Computed properties of La2YSb2 (P4/mbm)

The starting structure is a calculated one from the Open Quantum Materials Database.

We optimised the atoms and lattice with plane-wave r2SCAN in VASP, keeping the symmetry. We then ran the hybrid HSE06 (VASP) on the result. For comparison we relaxed it with PBEsol (VASP) and the machine-learned potential PET-OMAD-S.

Computing times, on virtual CPUs of a shared Intel Xeon server
Method | k-points | One run
r2SCAN (VASP) | 4×4×8 | 6.3 min on 12 CPUs
PBEsol (VASP) | 4×4×8 | 2.9 min on 4 CPUs
MN15-L (VASP) | 4×4×8 | 19 min on 8 CPUs
revTPSS (VASP) | 4×4×8 | 22 min on 2 CPUs
HSE06 (VASP) | 4×4×8 | 34 min on 16 CPUs
PET-OMAD-S | n/a | under 1 s on 1 CPU
One run is the wall time to compute the 10-atom cell from scratch, at fixed geometry with those k-points, plus any analysis of its bands, orbitals and charges, which differs between methods. HSE06 (VASP) takes its exact exchange from every second k-point along each axis.

HSE06 tends to make a metal's bands too wide and its moments too large, so a GGA is often nearer to measurement. The density of states is a broadened average over interpolated bands, and can be 20% or more from the value at the Fermi level itself.

{"space_group": "P4/mbm (No. 127)", "abc_angstrom": [8.472, 8.472, 4.44], "angles": [90, 90, 90], "sites": [["Y", "2b", 0, 0, 0.5], ["Sb", "4h", 0.1546, 0.3454, 0.5], ["La", "4g", 0.349, 0.151, 0]]}

At 0 K, PET-OMAD-S finds no imaginary vibration in a supercell of 20 atoms.

Property | Method and value
Formation energy (eV/atom) | r2SCAN gives −1.234, PBEsol gives −1.070, PET-OMAD-S gives −1.034
Volume per atom (Å³) | r2SCAN gives 31.87, PBEsol gives 30.30, PET-OMAD-S gives 30.64
Bulk modulus (GPa) | PET-OMAD-S gives 56
Density of states within 0.4 eV of E_F (states/eV per atom) | r2SCAN gives 0.82, HSE06 gives 0.67, PBEsol gives 0.91

It has no band gap in r2SCAN, and the states at the Fermi level are mainly La d and Y d. It has none in HSE06 either. r2SCAN in the program GPAW has no result, as it didn't converge within the allowed steps. PBEsol in the program GPAW has no result, as it didn't converge within the allowed steps.